Relaxed structures: LiNbO3

In LiNbO3, one Nb atom in 8 was replaced by Ge, Ir or Bi. All runs used one cell of 40 atoms, in which the atoms and the lattice relaxed.

Ge substituting for Nb in LiNbO3 (R3c), 1 in 8, spin-polarized, relaxed in r2SCAN:
{"group": "R3", "cell": {"a": 10.221, "c": 13.781}, "sites": [["Ge", "3a", 0, 0, 0.7917], ["Li", "3a", 0, 0, 0.5006], ["Li", "3a", 0, 0, 0.998], ["Li", "9b", 0.0048, 0.5015, 0.4999], ["Li", "9b", 0.1702, 0.8296, 0.3372], ["Nb", "3a", 0, 0, 0.2811], ["Nb", "9b", 0.0013, 0.5008, 0.283], ["Nb", "9b", 0.1661, 0.8315, 0.116], ["O", "9b", 0.0194, 0.1711, 0.2175], ["O", "9b", 0.0211, 0.3531, 0.7158], ["O", "9b", 0.0227, 0.6738, 0.2208], ["O", "9b", 0.0246, 0.8589, 0.7201], ["O", "9b", 0.1497, 0.6755, 0.7197], ["O", "9b", 0.1501, 0.4781, 0.2175], ["O", "9b", 0.1593, 0.0222, 0.881], ["O", "9b", 0.1606, 0.147, 0.3858]]}

Ge substituting for Nb in LiNbO3 (R3c), 1 in 8, spin-polarized, relaxed in PBEsol:
{"group": "R3", "cell": {"a": 10.224, "c": 13.728}, "sites": [["Ge", "3a", 0, 0, 0.791], ["Li", "3a", 0, 0, 0.4994], ["Li", "3a", 0, 0, 0.9979], ["Li", "9b", 0.0056, 0.5025, 0.501], ["Li", "9b", 0.1695, 0.8295, 0.338], ["Nb", "3a", 0, 0, 0.2816], ["Nb", "9b", 0.0029, 0.5024, 0.2845], ["Nb", "9b", 0.1662, 0.8316, 0.1168], ["O", "9b", 0.0198, 0.1711, 0.2169], ["O", "9b", 0.0217, 0.354, 0.7148], ["O", "9b", 0.0245, 0.6753, 0.2209], ["O", "9b", 0.0267, 0.859, 0.7197], ["O", "9b", 0.149, 0.4776, 0.2165], ["O", "9b", 0.1491, 0.6753, 0.7195], ["O", "9b", 0.1603, 0.0245, 0.881], ["O", "9b", 0.1605, 0.1459, 0.3853]]}

Ge substituting for Nb in LiNbO3 (R3c), 1 in 8, spin-polarized, relaxed in r2SCAN+D3(BJ):
{"group": "R3", "cell": {"a": 10.172, "c": 13.731}, "sites": [["Ge", "3a", 0, 0, 0.7917], ["Li", "3a", 0, 0, 0.5001], ["Li", "3a", 0, 0, 0.9976], ["Li", "9b", 0.0049, 0.5015, 0.4998], ["Li", "9b", 0.17, 0.8296, 0.3369], ["Nb", "3a", 0, 0, 0.2814], ["Nb", "9b", 0.0014, 0.5008, 0.2831], ["Nb", "9b", 0.1659, 0.8314, 0.1162], ["O", "9b", 0.0185, 0.1715, 0.2176], ["O", "9b", 0.0201, 0.3518, 0.7159], ["O", "9b", 0.0215, 0.6742, 0.2209], ["O", "9b", 0.0237, 0.8578, 0.7201], ["O", "9b", 0.1512, 0.6759, 0.7197], ["O", "9b", 0.1517, 0.4792, 0.2176], ["O", "9b", 0.1591, 0.0211, 0.881], ["O", "9b", 0.1603, 0.148, 0.3858]]}

Ir substituting for Nb in LiNbO3 (R3c), 1 in 8, spin-polarized, relaxed in r2SCAN:
{"group": "R3", "cell": {"a": 10.248, "c": 13.813}, "sites": [["Ir", "3a", 0, 0, 0.7938], ["Li", "3a", 0, 0, 0.0019], ["Li", "3a", 0, 0, 0.4997], ["Li", "9b", 0.003, 0.5005, 0.501], ["Li", "9b", 0.1659, 0.335, 0.3357], ["Nb", "3a", 0, 0, 0.2816], ["Nb", "9b", 0.0071, 0.5058, 0.285], ["Nb", "9b", 0.1659, 0.8325, 0.1154], ["O", "9b", 0.0209, 0.1716, 0.2183], ["O", "9b", 0.0212, 0.6728, 0.219], ["O", "9b", 0.0221, 0.854, 0.7169], ["O", "9b", 0.0222, 0.352, 0.7171], ["O", "9b", 0.1503, 0.4775, 0.218], ["O", "9b", 0.1504, 0.673, 0.7186], ["O", "9b", 0.1611, 0.1456, 0.3856], ["O", "9b", 0.1632, 0.0213, 0.882]]}

Ir substituting for Nb in LiNbO3 (R3c), 1 in 8, spin-polarized, relaxed in PBEsol:
{"group": "R3", "cell": {"a": 10.247, "c": 13.752}, "sites": [["Ir", "3a", 0, 0, 0.7944], ["Li", "3a", 0, 0, 0.0035], ["Li", "3a", 0, 0, 0.5008], ["Li", "9b", 0.0019, 0.4997, 0.5021], ["Li", "9b", 0.1653, 0.3348, 0.3357], ["Nb", "3a", 0, 0, 0.2824], ["Nb", "9b", 0.007, 0.5062, 0.2863], ["Nb", "9b", 0.1659, 0.8319, 0.1164], ["O", "9b", 0.0216, 0.6731, 0.2186], ["O", "9b", 0.0218, 0.1717, 0.2179], ["O", "9b", 0.0234, 0.8559, 0.7159], ["O", "9b", 0.0235, 0.3535, 0.7164], ["O", "9b", 0.149, 0.4759, 0.2174], ["O", "9b", 0.1498, 0.6732, 0.7182], ["O", "9b", 0.1607, 0.1449, 0.3852], ["O", "9b", 0.1637, 0.0231, 0.8809]]}

Ir substituting for Nb in LiNbO3 (R3c), 1 in 8, spin-polarized, relaxed in r2SCAN+D3(BJ):
{"group": "R3", "cell": {"a": 10.198, "c": 13.766}, "sites": [["Ir", "3a", 0, 0, 0.794], ["Li", "3a", 0, 0, 0.0013], ["Li", "3a", 0, 0, 0.4994], ["Li", "9b", 0.003, 0.5004, 0.5005], ["Li", "9b", 0.1659, 0.3349, 0.3352], ["Nb", "3a", 0, 0, 0.2817], ["Nb", "9b", 0, 0.5008, 0.7822], ["Nb", "9b", 0.0072, 0.506, 0.2851], ["O", "9b", 0.02, 0.172, 0.2184], ["O", "9b", 0.02, 0.6731, 0.2191], ["O", "9b", 0.021, 0.8526, 0.7171], ["O", "9b", 0.0211, 0.3505, 0.7172], ["O", "9b", 0.1518, 0.6733, 0.7186], ["O", "9b", 0.1519, 0.4786, 0.2181], ["O", "9b", 0.1607, 0.1466, 0.3856], ["O", "9b", 0.163, 0.0199, 0.8823]]}

Bi substituting for Nb in LiNbO3 (R3c), 1 in 8, relaxed in r2SCAN:
{"group": "R3", "cell": {"a": 10.313, "c": 13.937}, "sites": [["Bi", "3a", 0, 0, 0.7907], ["Li", "3a", 0, 0, 0.0061], ["Li", "3a", 0, 0, 0.4972], ["Li", "9b", 0.0031, 0.5012, 0.0003], ["Li", "9b", 0.1684, 0.8303, 0.8332], ["Nb", "3a", 0, 0, 0.2818], ["Nb", "9b", 0.0009, 0.4999, 0.7806], ["Nb", "9b", 0.0075, 0.506, 0.2832], ["O", "9b", 0.0202, 0.8378, 0.7174], ["O", "9b", 0.0214, 0.6701, 0.2169], ["O", "9b", 0.022, 0.3501, 0.7189], ["O", "9b", 0.0249, 0.1723, 0.2187], ["O", "9b", 0.1496, 0.67, 0.7186], ["O", "9b", 0.1506, 0.4786, 0.2186], ["O", "9b", 0.1617, 0.1426, 0.3847], ["O", "9b", 0.1643, 0.0126, 0.8885]]}

Bi substituting for Nb in LiNbO3 (R3c), 1 in 8, relaxed in PBEsol:
{"group": "R3", "cell": {"a": 10.311, "c": 13.886}, "sites": [["Bi", "3a", 0, 0, 0.7907], ["Li", "3a", 0, 0, 0.0069], ["Li", "3a", 0, 0, 0.4979], ["Li", "9b", 0.0034, 0.5012, 0.0004], ["Li", "9b", 0.1686, 0.8296, 0.8336], ["Nb", "3a", 0, 0, 0.2827], ["Nb", "9b", 0.0008, 0.4999, 0.7814], ["Nb", "9b", 0.0071, 0.5055, 0.2837], ["O", "9b", 0.0201, 0.837, 0.7171], ["O", "9b", 0.0222, 0.6698, 0.2162], ["O", "9b", 0.0231, 0.3509, 0.7186], ["O", "9b", 0.0263, 0.1726, 0.2183], ["O", "9b", 0.1485, 0.6702, 0.7181], ["O", "9b", 0.1498, 0.4773, 0.2183], ["O", "9b", 0.1615, 0.1415, 0.3843], ["O", "9b", 0.1645, 0.012, 0.8889]]}

Bi substituting for Nb in LiNbO3 (R3c), 1 in 8, relaxed in r2SCAN+D3(BJ):
{"group": "R3", "cell": {"a": 10.26, "c": 13.883}, "sites": [["Bi", "3a", 0, 0, 0.7905], ["Li", "3a", 0, 0, 0.0055], ["Li", "3a", 0, 0, 0.4971], ["Li", "9b", 0.0032, 0.5011, 0.9998], ["Li", "9b", 0.1684, 0.8303, 0.8328], ["Nb", "3a", 0, 0, 0.2821], ["Nb", "9b", 0.0009, 0.4999, 0.7808], ["Nb", "9b", 0.0073, 0.5059, 0.2833], ["O", "9b", 0.019, 0.8365, 0.7175], ["O", "9b", 0.0204, 0.6706, 0.217], ["O", "9b", 0.0211, 0.3487, 0.719], ["O", "9b", 0.0239, 0.1727, 0.2188], ["O", "9b", 0.151, 0.6705, 0.7186], ["O", "9b", 0.152, 0.4795, 0.2187], ["O", "9b", 0.1613, 0.1437, 0.3848], ["O", "9b", 0.164, 0.0111, 0.8886]]}
